Relaxed structures: Fe13Ge3

A uniaxial stress strained Fe13Ge3 along [110]. Positive strain is tensile. The atoms and the rest of the lattice relaxed, so that the only stress is the imposed one.

Fe13Ge3 (Pm-3m), -1.5% uniaxial strain along [110], spin-polarized, relaxed in r2SCAN:
{"group": "Cmmm", "cell": {"a": 8.04, "b": 8.06, "c": 5.929}, "sites": [["Fe", "2a", 0, 0, 0], ["Fe", "2b", 0, 0.5, 0], ["Fe", "2c", 0, 0.5, 0.5], ["Fe", "4f", 0.25, 0.25, 0.5], ["Fe", "8n", 0, 0.2543, 0.2542], ["Fe", "8o", 0.2458, 0.5, 0.2542], ["Ge", "2d", 0, 0, 0.5], ["Ge", "4e", 0.25, 0.25, 0]]}

Fe13Ge3 (Pm-3m), -1.5% uniaxial strain along [110], spin-polarized, relaxed in PBEsol:
{"group": "Cmmm", "cell": {"a": 7.838, "b": 7.92, "c": 5.715}, "sites": [["Fe", "2a", 0, 0, 0], ["Fe", "2b", 0, 0.5, 0], ["Fe", "2c", 0, 0.5, 0.5], ["Fe", "4f", 0.25, 0.25, 0.5], ["Fe", "8n", 0, 0.2522, 0.2524], ["Fe", "8o", 0.2477, 0.5, 0.2525], ["Ge", "2d", 0, 0, 0.5], ["Ge", "4e", 0.25, 0.25, 0]]}

Fe13Ge3 (Pm-3m), -0.75% uniaxial strain along [110], spin-polarized, relaxed in r2SCAN:
{"group": "Cmmm", "cell": {"a": 8.101, "b": 8.104, "c": 5.856}, "sites": [["Fe", "2a", 0, 0, 0], ["Fe", "2b", 0, 0.5, 0], ["Fe", "2c", 0, 0.5, 0.5], ["Fe", "4f", 0.25, 0.25, 0.5], ["Fe", "8n", 0, 0.2544, 0.2543], ["Fe", "8o", 0.2456, 0.5, 0.2543], ["Ge", "2d", 0, 0, 0.5], ["Ge", "4e", 0.25, 0.25, 0]]}

Fe13Ge3 (Pm-3m), +0.75% uniaxial strain along [110], spin-polarized, relaxed in r2SCAN:
{"group": "Cmmm", "cell": {"a": 8.224, "b": 8.225, "c": 5.685}, "sites": [["Fe", "2a", 0, 0, 0], ["Fe", "2b", 0, 0.5, 0], ["Fe", "2c", 0, 0.5, 0.5], ["Fe", "4f", 0.25, 0.25, 0.5], ["Fe", "8n", 0, 0.2542, 0.2547], ["Fe", "8o", 0.2458, 0.5, 0.2547], ["Ge", "2d", 0, 0, 0.5], ["Ge", "4e", 0.25, 0.25, 0]]}

Fe13Ge3 (Pm-3m), +1.5% uniaxial strain along [110], spin-polarized, relaxed in r2SCAN:
{"group": "Cmmm", "cell": {"a": 8.262, "b": 8.285, "c": 5.628}, "sites": [["Fe", "2a", 0, 0, 0], ["Fe", "2b", 0, 0.5, 0], ["Fe", "2c", 0, 0.5, 0.5], ["Fe", "4f", 0.25, 0.25, 0.5], ["Fe", "8n", 0, 0.2541, 0.2547], ["Fe", "8o", 0.246, 0.5, 0.2548], ["Ge", "2d", 0, 0, 0.5], ["Ge", "4e", 0.25, 0.25, 0]]}

Fe13Ge3 (Pm-3m), +1.5% uniaxial strain along [110], spin-polarized, relaxed in PBEsol:
{"group": "Cmmm", "cell": {"a": 7.989, "b": 8.077, "c": 5.556}, "sites": [["Fe", "2a", 0, 0, 0], ["Fe", "2b", 0, 0.5, 0], ["Fe", "2c", 0, 0.5, 0.5], ["Fe", "4f", 0.25, 0.25, 0.5], ["Fe", "8n", 0, 0.2523, 0.2521], ["Fe", "8o", 0.2476, 0.5, 0.2522], ["Ge", "2d", 0, 0, 0.5], ["Ge", "4e", 0.25, 0.25, 0]]}

Fe13Ge3 (Pm-3m), +1.5% uniaxial strain along [110], other dimensions held, spin-polarized, relaxed in r2SCAN:
{"group": "Cmmm", "cell": {"a": 8.163, "b": 8.285, "c": 5.772}, "sites": [["Fe", "2a", 0, 0, 0], ["Fe", "2b", 0, 0.5, 0], ["Fe", "2c", 0, 0.5, 0.5], ["Fe", "4f", 0.25, 0.25, 0.5], ["Fe", "8n", 0, 0.2547, 0.2547], ["Fe", "8o", 0.2455, 0.5, 0.2548], ["Ge", "2d", 0, 0, 0.5], ["Ge", "4e", 0.25, 0.25, 0]]}

Fe13Ge3 (Pm-3m), +1.5% uniaxial strain along [110], other dimensions held, spin-polarized, relaxed in PBEsol:
{"group": "Cmmm", "cell": {"a": 7.958, "b": 8.077, "c": 5.627}, "sites": [["Fe", "2a", 0, 0, 0], ["Fe", "2b", 0, 0.5, 0], ["Fe", "2c", 0, 0.5, 0.5], ["Fe", "4f", 0.25, 0.25, 0.5], ["Fe", "8n", 0, 0.2522, 0.2522], ["Fe", "8o", 0.2476, 0.5, 0.2523], ["Ge", "2d", 0, 0, 0.5], ["Ge", "4e", 0.25, 0.25, 0]]}
